Tetragonal TaIrPtZn from first principles

This crystal was built from TaRhPtZn (I-4m2) by replacing Rh by Ir.

Method
The geometry is from r2SCAN (our DFT code, 500 eV cutoff) under symmetry constraints. Values from the hybrid HSE06 (our DFT code), PBEsol (our DFT code) and the machine-learned potential PET-OMat-S follow a separate relaxation.

Computing times, on virtual CPUs of a shared AMD EPYC server
Method | k-points | One run
r2SCAN (our DFT code) | 13×13×13 | 69 s on 1 CPU
r2SCAN (GPAW) | 13×13×13 | not given
PBEsol (our DFT code) | 13×13×13 | 61 s on 1 CPU
r2SCAN (our DFT code, second run) | 13×13×13 | 45 s on 1 CPU
HSE06 (our DFT code) | 11×11×11 | 49 s on 8 CPUs
PET-OMat-S | n/a | under 1 s on 1 CPU
One run is the wall time to compute the 4-atom cell from scratch, at fixed geometry with those k-points, plus any analysis of its bands, orbitals and charges, which differs between methods.

The Fermi velocity is from interpolated bands, which at times puts it 10 to 20% too low. HSE06 tends to make a metal's bands too wide and its moments too large, so a GGA is often nearer to measurement. The density of states is a broadened average over interpolated bands, and can be 20% or more from the value at the Fermi level itself.

Structure
{"space_group": "I-4m2 (No. 119)", "abc_angstrom": [3.991, 3.991, 7.524], "angles": [90, 90, 90], "sites": [["Zn", "2b", 0, 0, 0.5], ["Ir", "2d", 0.5, 0, 0.25], ["Ta", "2a", 0, 0, 0], ["Pt", "2c", 0, 0.5, 0.25]]}

Properties
Property | r2SCAN | HSE06 | PBEsol | PET-OMat-S
Formation energy (eV/atom) | −0.649 | −0.748 | −0.581 | −0.583
Volume per atom (Å³) | 14.98 | 14.94 | 14.78 | 15.31
Bulk modulus (GPa) | n/a | 261 | 264 | 232
Density of states at E_F (states/eV per atom) | 0.18 | 0.07 | 0.26 | n/a
Shear modulus (GPa) | n/a | 107 | 94 | 89
Debye temperature from elasticity (K) | n/a | 334 | 313 | 305
Highest phonon at Γ (cm⁻¹) | 200 | 206 | 201 | 190
Mean Fermi velocity (10⁵ m/s) | 3.7 | n/a | 3.3 | n/a

It has no band gap in r2SCAN. It has none in HSE06 either.

Stability
At 0 K, r2SCAN finds no imaginary vibration at the zone centre.